Computed properties of Ca3YPt4 (I4/mmm)

The starting structure is a calculated one from the Alexandria database (agm005981770).

How was it computed?
r2SCAN: meta-GGA DFT (our DFT code), gave the structure
HSE06: hybrid DFT (our DFT code), relaxed for itself
PBEsol: plane-wave DFT (our DFT code), relaxed for itself

Computing times, on virtual CPUs of a shared AMD EPYC server
Method | k-points | One run
r2SCAN (our DFT code) | 8×8×8 | 86 s on 1 CPU
r2SCAN (VASP) | 8×8×8 | not given
PBEsol (our DFT code) | 8×8×8 | 43 s on 1 CPU
M11-L (VASP) | 8×8×8 | not given
r2SCAN+D3(BJ) (our DFT code) | 8×8×8 | 47 s on 1 CPU
HSE06 (our DFT code) | 7×7×7 | 52 s on 8 CPUs
One run is the wall time to compute the 8-atom cell from scratch, at fixed geometry with those k-points, plus any analysis of its bands, orbitals and charges, which differs between methods.

HSE06 tends to make a metal's bands too wide and its moments too large, so a GGA is often nearer to measurement. The density of states is a broadened average over interpolated bands, and can be 20% or more from the value at the Fermi level itself. The k-mesh alone can make changes of about 3% in the density of states, so its trend here is hardly resolved.

Where are the atoms?
The crystal is tetragonal (I4/mmm). Its primitive cell in JSON:
{"lattice_angstrom": [[0.0, 0.0, -4.9089], [0.0, -4.9089, 0.0], [-6.9405, 2.4545, -2.4545]], "species": ["Ca", "Ca", "Ca", "Y", "Pt", "Pt", "Pt", "Pt"], "fractional": [[0.0, 0.0, 0.0], [0.2471, 0.7529, 0.5058], [0.7529, 0.2471, 0.4942], [0.5, 0.5, 0.0], [0.6201, 0.8799, 0.7598], [0.3799, 0.1201, 0.2402], [0.1201, 0.3799, 0.7598], [0.8799, 0.6201, 0.2402]]}

What does the calculation predict?
Formation energy (eV/atom): r2SCAN gives −1.047, HSE06 gives −1.025, PBEsol gives −0.912
Volume per atom (Å³): r2SCAN gives 20.91, HSE06 gives 21.23, PBEsol gives 20.31
Bulk modulus (GPa): HSE06 gives 78, PBEsol gives 87
Density of states at E_F (states/eV per atom): r2SCAN gives 0.30, HSE06 gives 0.27, PBEsol gives 0.31
Shear modulus (GPa): HSE06 gives 33, PBEsol gives 38

It has no band gap in r2SCAN. It has none in HSE06 either.

What is known of its stability?
At 0 K, PBEsol finds no imaginary vibration at the zone centre.